Relaxed structures: Ga3AlB3N7

The amount of O in Ga3AlB3N7 was varied, by putting it in place of one N atom (site 7 of 7) in cells of 56 and 14 atoms. In each cell the atoms and the lattice relaxed.

Ga3AlB3N7 (R3m), relaxed in HSE06:
{"group": "R3m", "cell": {"a": 2.917, "c": 50.353}, "sites": [["Al", "3a", 0, 0, 0.7113], ["B", "3a", 0, 0, 0.0006], ["B", "3a", 0, 0, 0.1458], ["B", "3a", 0, 0, 0.5731], ["Ga", "3a", 0, 0, 0.2853], ["Ga", "3a", 0, 0, 0.4306], ["Ga", "3a", 0, 0, 0.858], ["N", "3a", 0, 0, 0.0305], ["N", "3a", 0, 0, 0.1755], ["N", "3a", 0, 0, 0.3235], ["N", "3a", 0, 0, 0.4689], ["N", "3a", 0, 0, 0.6029], ["N", "3a", 0, 0, 0.7478], ["N", "3a", 0, 0, 0.8962]]}

O substituting for N (site 7 of 7) in Ga3AlB3N7 (R3m), 3.57% O, spin-polarized, relaxed in r2SCAN:
{"group": "R3m", "cell": {"a": 5.837, "c": 50.556}, "sites": [["Al", "3a", 0, 0, 0.7114], ["Al", "9b", 0.171, 0.342, 0.0452], ["B", "3a", 0, 0, 0.146], ["B", "3a", 0, 0, 0.5732], ["B", "3a", 0, 0, 0.9973], ["B", "9b", 0.0001, 0.5, 0.146], ["B", "9b", 0.0045, 0.5022, 0.0006], ["B", "9b", 0.1668, 0.3337, 0.9064], ["Ga", "3a", 0, 0, 0.2852], ["Ga", "3a", 0, 0, 0.4308], ["Ga", "3a", 0, 0, 0.858], ["Ga", "9b", 0.0002, 0.5001, 0.431], ["Ga", "9b", 0.1667, 0.3334, 0.1914], ["Ga", "9b", 0.1673, 0.3345, 0.6184], ["N", "3a", 0, 0, 0.1756], ["N", "3a", 0, 0, 0.3235], ["N", "3a", 0, 0, 0.469], ["N", "3a", 0, 0, 0.603], ["N", "3a", 0, 0, 0.7478], ["N", "3a", 0, 0, 0.8961], ["N", "9b", 0, 0.5, 0.1756], ["N", "9b", 0.0013, 0.5006, 0.7478], ["N", "9b", 0.1667, 0.3334, 0.8023], ["N", "9b", 0.1668, 0.3335, 0.2295], ["N", "9b", 0.1669, 0.3338, 0.9361], ["N", "9b", 0.1673, 0.3346, 0.3636], ["N", "9b", 0.1706, 0.3412, 0.6568], ["O", "3a", 0, 0, 0.0311]]}

O substituting for N (site 7 of 7) in Ga3AlB3N7 (R3m), 3.57% O, spin-polarized, relaxed in PBEsol:
{"group": "R3m", "cell": {"a": 5.82, "c": 50.651}, "sites": [["Al", "3a", 0, 0, 0.2884], ["Al", "9b", 0.0082, 0.5041, 0.2881], ["B", "3a", 0, 0, 0.0022], ["B", "3a", 0, 0, 0.427], ["B", "3a", 0, 0, 0.854], ["B", "9b", 0.0002, 0.5001, 0.427], ["B", "9b", 0.1668, 0.3335, 0.1874], ["B", "9b", 0.1682, 0.3364, 0.333], ["Ga", "3a", 0, 0, 0.1418], ["Ga", "3a", 0, 0, 0.569], ["Ga", "3a", 0, 0, 0.7148], ["Ga", "9b", 0.0001, 0.5001, 0.1418], ["Ga", "9b", 0.0011, 0.5005, 0.7148], ["Ga", "9b", 0.1667, 0.3335, 0.9022], ["N", "3a", 0, 0, 0.1038], ["N", "3a", 0, 0, 0.2521], ["N", "3a", 0, 0, 0.3972], ["N", "3a", 0, 0, 0.5308], ["N", "3a", 0, 0, 0.6765], ["N", "3a", 0, 0, 0.8244], ["N", "9b", 0.0002, 0.5001, 0.1037], ["N", "9b", 0.0003, 0.5001, 0.5308], ["N", "9b", 0.0004, 0.5002, 0.3974], ["N", "9b", 0.0013, 0.5006, 0.97], ["N", "9b", 0.006, 0.503, 0.6765], ["N", "9b", 0.1667, 0.3333, 0.1578], ["N", "9b", 0.1673, 0.3345, 0.5855], ["O", "3a", 0, 0, 0.9699]]}

O substituting for N (site 7 of 7) in Ga3AlB3N7 (R3m), 14.3% O, spin-polarized, relaxed in r2SCAN:
14
Lattice="1.4465 2.5055 0 -1.4465 2.5055 0 0 -1.6703 17.2322" pbc="T T T"
O 0 0 1.329
Al 0 3.341 2.47
N 0 3.341 4.345
Ga 0 1.67 5.157
N 0 1.67 7.101
B 0 0 7.611
N 0 0 9.122
Ga 0 3.341 9.917
N 0 3.341 11.856
B 0 1.67 12.367
N 0 1.67 13.879
Ga 0 0 14.672
N 0 0 16.615
B 0 3.341 17.109

O substituting for N (site 7 of 7) in Ga3AlB3N7 (R3m), 14.3% O, spin-polarized, relaxed in PBEsol:
14
Lattice="1.4428 2.499 0 -1.4428 2.499 0 0 -1.666 17.2747" pbc="T T T"
O 0 0 1.324
Al 0 3.332 2.477
N 0 3.332 4.356
Ga 0 1.666 5.183
N 0 1.666 7.13
B 0 0 7.63
N 0 0 9.142
Ga 0 3.332 9.949
N 0 3.332 11.89
B 0 1.666 12.392
N 0 1.666 13.903
Ga 0 0 14.71
N 0 0 16.656
B 0 3.332 17.137

O substituting for N (site 7 of 7) in Ga3AlB3N7 (R3m), 14.3% O, spin-polarized, relaxed in HSE06:
14
Lattice="1.4433 2.4999 0 -1.4433 2.4999 0 0 -1.6666 17.2058" pbc="T T T"
O 0 0 1.324
Al 0 3.333 2.466
N 0 3.333 4.338
Ga 0 1.667 5.149
N 0 1.667 7.093
B 0 0 7.598
N 0 0 9.108
Ga 0 3.333 9.901
N 0 3.333 11.841
B 0 1.667 12.346
N 0 1.667 13.857
Ga 0 0 14.65
N 0 0 16.591
B 0 3.333 17.082
